Crystal record: Zr2CSi (Pmc21)

This crystal was derived from Ti2CSi (Pmc21; itself made from TiSi by substitution) by replacing Ti by Zr.

Method
r2SCAN: meta-GGA DFT (our DFT code), gave the structure
PBEsol: plane-wave DFT (our DFT code), relaxed for itself
PET-OMAD-S: machine-learned potential, relaxed for itself

Computing times, on virtual CPUs of a shared Intel Xeon (Granite Rapids) server
Method | k-points | One run
r2SCAN (our DFT code) | 13×9×7 | 4 min on 2 CPUs
r2SCAN (VASP) | 13×9×7 | not given
PBEsol (our DFT code) | 13×9×7 | 3.4 min on 1 CPU
PET-OMAD-S | n/a | under 1 s on 1 CPU
One run is the wall time to compute the 8-atom cell from scratch, at fixed geometry with those k-points, plus any analysis of its bands, orbitals and charges, which differs between methods.

The density of states is a broadened average over interpolated bands, and can be 20% or more from the value at the Fermi level itself. The formation energy's elemental references include diamond-cubic C.

Structure
The crystal is orthorhombic (Pmc21). Its primitive cell in POSCAR format:
Zr2CSi
1.0
3.4163 0 0
0 5.0659 0
0 0 6.7789
C Si Zr
2 2 4
Direct
0 0.6249 0.5414
0 0.3751 0.0414
0.5 0.8634 0.4649
0.5 0.1366 0.9649
0 0.1438 0.6711
0.5 0.3753 0.3226
0.5 0.6247 0.8226
0 0.8562 0.1711

Properties
Property | Method and value
Formation energy (eV/atom) | r2SCAN gives −0.517, PBEsol gives −0.541, PET-OMAD-S gives −0.582
Volume per atom (Å³) | r2SCAN gives 14.67, PBEsol gives 14.32, PET-OMAD-S gives 14.32
Bulk modulus (GPa) | PET-OMAD-S gives 174
Density of states at E_F (states/eV per atom) | r2SCAN gives 0.23, PBEsol gives 0.24

It has no band gap in r2SCAN, and the states at the Fermi level are mainly Zr d.

Stability
At 0 K, PET-OMAD-S finds it unstable, with imaginary vibration in a supercell of 32 atoms (down to 98i cm⁻¹).